Relaxed structures: SrCuO2

A uniaxial stress strained SrCuO2 along [100]. Positive strain is tensile. The atoms and the rest of the lattice relaxed, so that the only stress is the imposed one.

SrCuO2 (P4/mmm), relaxed in HSEsol (our DFT code):
{"group": "P4/mmm", "cell": {"a": 3.873, "c": 3.4}, "sites": [["Cu", "1d", 0.5, 0.5, 0.5], ["O", "2e", 0, 0.5, 0.5], ["Sr", "1a", 0, 0, 0]]}

SrCuO2 (P4/mmm), +0.75% uniaxial strain along [100], relaxed in r2SCAN (our DFT code):
{"group": "Pmmm", "cell": {"a": 3.446, "b": 3.893, "c": 3.935}, "sites": [["Cu", "1h", 0.5, 0.5, 0.5], ["O", "1d", 0.5, 0, 0.5], ["O", "1f", 0.5, 0.5, 0], ["Sr", "1a", 0, 0, 0]]}

SrCuO2 (P4/mmm), +0.75% uniaxial strain along [100], relaxed in PBEsol (our DFT code):
{"group": "Pmmm", "cell": {"a": 3.424, "b": 3.871, "c": 3.913}, "sites": [["Cu", "1h", 0.5, 0.5, 0.5], ["O", "1d", 0.5, 0, 0.5], ["O", "1f", 0.5, 0.5, 0], ["Sr", "1a", 0, 0, 0]]}

SrCuO2 (P4/mmm), +0.75% uniaxial strain along [100], relaxed in mBEEF (VASP):
{"group": "Pmmm", "cell": {"a": 3.479, "b": 3.929, "c": 3.97}, "sites": [["Cu", "1h", 0.5, 0.5, 0.5], ["O", "1d", 0.5, 0, 0.5], ["O", "1f", 0.5, 0.5, 0], ["Sr", "1a", 0, 0, 0]]}

SrCuO2 (P4/mmm), +0.75% uniaxial strain along [100], relaxed in HSE06 (our DFT code):
{"group": "Pmmm", "cell": {"a": 3.437, "b": 3.902, "c": 3.946}, "sites": [["Cu", "1h", 0.5, 0.5, 0.5], ["O", "1d", 0.5, 0, 0.5], ["O", "1f", 0.5, 0.5, 0], ["Sr", "1a", 0, 0, 0]]}

SrCuO2 (P4/mmm), +0.75% uniaxial strain along [100], relaxed in HSEsol (our DFT code):
{"group": "Pmmm", "cell": {"a": 3.397, "b": 3.859, "c": 3.902}, "sites": [["Cu", "1h", 0.5, 0.5, 0.5], ["O", "1d", 0.5, 0, 0.5], ["O", "1f", 0.5, 0.5, 0], ["Sr", "1a", 0, 0, 0]]}

SrCuO2 (P4/mmm), +1.5% uniaxial strain along [100], relaxed in r2SCAN (our DFT code):
{"group": "Pmmm", "cell": {"a": 3.443, "b": 3.881, "c": 3.964}, "sites": [["Cu", "1h", 0.5, 0.5, 0.5], ["O", "1d", 0.5, 0, 0.5], ["O", "1f", 0.5, 0.5, 0], ["Sr", "1a", 0, 0, 0]]}

SrCuO2 (P4/mmm), +1.5% uniaxial strain along [100], relaxed in PBEsol (our DFT code):
{"group": "Pmmm", "cell": {"a": 3.421, "b": 3.859, "c": 3.942}, "sites": [["Cu", "1h", 0.5, 0.5, 0.5], ["O", "1d", 0.5, 0, 0.5], ["O", "1f", 0.5, 0.5, 0], ["Sr", "1a", 0, 0, 0]]}

SrCuO2 (P4/mmm), +1.5% uniaxial strain along [100], relaxed in mBEEF (VASP):
{"group": "Pmmm", "cell": {"a": 3.476, "b": 3.917, "c": 4.0}, "sites": [["Cu", "1h", 0.5, 0.5, 0.5], ["O", "1d", 0.5, 0, 0.5], ["O", "1f", 0.5, 0.5, 0], ["Sr", "1a", 0, 0, 0]]}

SrCuO2 (P4/mmm), +1.5% uniaxial strain along [100], relaxed in HSE06 (our DFT code):
{"group": "Pmmm", "cell": {"a": 3.435, "b": 3.887, "c": 3.975}, "sites": [["Cu", "1h", 0.5, 0.5, 0.5], ["O", "1d", 0.5, 0, 0.5], ["O", "1f", 0.5, 0.5, 0], ["Sr", "1a", 0, 0, 0]]}

SrCuO2 (P4/mmm), +1.5% uniaxial strain along [100], relaxed in HSEsol (our DFT code):
{"group": "Pmmm", "cell": {"a": 3.395, "b": 3.845, "c": 3.931}, "sites": [["Cu", "1h", 0.5, 0.5, 0.5], ["O", "1d", 0.5, 0, 0.5], ["O", "1f", 0.5, 0.5, 0], ["Sr", "1a", 0, 0, 0]]}

SrCuO2 (P4/mmm), +2.25% uniaxial strain along [100], relaxed in r2SCAN (our DFT code):
{"group": "Pmmm", "cell": {"a": 3.44, "b": 3.869, "c": 3.993}, "sites": [["Cu", "1h", 0.5, 0.5, 0.5], ["O", "1d", 0.5, 0, 0.5], ["O", "1f", 0.5, 0.5, 0], ["Sr", "1a", 0, 0, 0]]}

SrCuO2 (P4/mmm), +2.25% uniaxial strain along [100], relaxed in PBEsol (our DFT code):
{"group": "Pmmm", "cell": {"a": 3.417, "b": 3.848, "c": 3.971}, "sites": [["Cu", "1h", 0.5, 0.5, 0.5], ["O", "1d", 0.5, 0, 0.5], ["O", "1f", 0.5, 0.5, 0], ["Sr", "1a", 0, 0, 0]]}

SrCuO2 (P4/mmm), +2.25% uniaxial strain along [100], relaxed in mBEEF (VASP):
{"group": "Pmmm", "cell": {"a": 3.474, "b": 3.905, "c": 4.029}, "sites": [["Cu", "1h", 0.5, 0.5, 0.5], ["O", "1d", 0.5, 0, 0.5], ["O", "1f", 0.5, 0.5, 0], ["Sr", "1a", 0, 0, 0]]}

SrCuO2 (P4/mmm), +2.25% uniaxial strain along [100], relaxed in HSE06 (our DFT code):
{"group": "Pmmm", "cell": {"a": 3.433, "b": 3.873, "c": 4.005}, "sites": [["Cu", "1h", 0.5, 0.5, 0.5], ["O", "1d", 0.5, 0, 0.5], ["O", "1f", 0.5, 0.5, 0], ["Sr", "1a", 0, 0, 0]]}

SrCuO2 (P4/mmm), +2.25% uniaxial strain along [100], relaxed in HSEsol (our DFT code):
{"group": "Pmmm", "cell": {"a": 3.392, "b": 3.832, "c": 3.96}, "sites": [["Cu", "1h", 0.5, 0.5, 0.5], ["O", "1d", 0.5, 0, 0.5], ["O", "1f", 0.5, 0.5, 0], ["Sr", "1a", 0, 0, 0]]}

SrCuO2 (P4/mmm), +2.25% uniaxial strain along [100], other dimensions held, relaxed in r2SCAN (our DFT code):
{"group": "Pmmm", "cell": {"a": 3.45, "b": 3.905, "c": 3.993}, "sites": [["Cu", "1h", 0.5, 0.5, 0.5], ["O", "1d", 0.5, 0, 0.5], ["O", "1f", 0.5, 0.5, 0], ["Sr", "1a", 0, 0, 0]]}

SrCuO2 (P4/mmm), +2.25% uniaxial strain along [100], other dimensions held, relaxed in PBEsol (our DFT code):
{"group": "Pmmm", "cell": {"a": 3.428, "b": 3.884, "c": 3.971}, "sites": [["Cu", "1h", 0.5, 0.5, 0.5], ["O", "1d", 0.5, 0, 0.5], ["O", "1f", 0.5, 0.5, 0], ["Sr", "1a", 0, 0, 0]]}

SrCuO2 (P4/mmm), +2.25% uniaxial strain along [100], other dimensions held, relaxed in mBEEF (VASP):
{"group": "Pmmm", "cell": {"a": 3.482, "b": 3.941, "c": 4.029}, "sites": [["Cu", "1h", 0.5, 0.5, 0.5], ["O", "1d", 0.5, 0, 0.5], ["O", "1f", 0.5, 0.5, 0], ["Sr", "1a", 0, 0, 0]]}

SrCuO2 (P4/mmm), +2.25% uniaxial strain along [100], other dimensions held, relaxed in HSE06 (our DFT code):
{"group": "Pmmm", "cell": {"a": 3.44, "b": 3.916, "c": 4.005}, "sites": [["Cu", "1h", 0.5, 0.5, 0.5], ["O", "1d", 0.5, 0, 0.5], ["O", "1f", 0.5, 0.5, 0], ["Sr", "1a", 0, 0, 0]]}

SrCuO2 (P4/mmm), +2.25% uniaxial strain along [100], other dimensions held, relaxed in HSEsol (our DFT code):
{"group": "Pmmm", "cell": {"a": 3.4, "b": 3.873, "c": 3.96}, "sites": [["Cu", "1h", 0.5, 0.5, 0.5], ["O", "1d", 0.5, 0, 0.5], ["O", "1f", 0.5, 0.5, 0], ["Sr", "1a", 0, 0, 0]]}
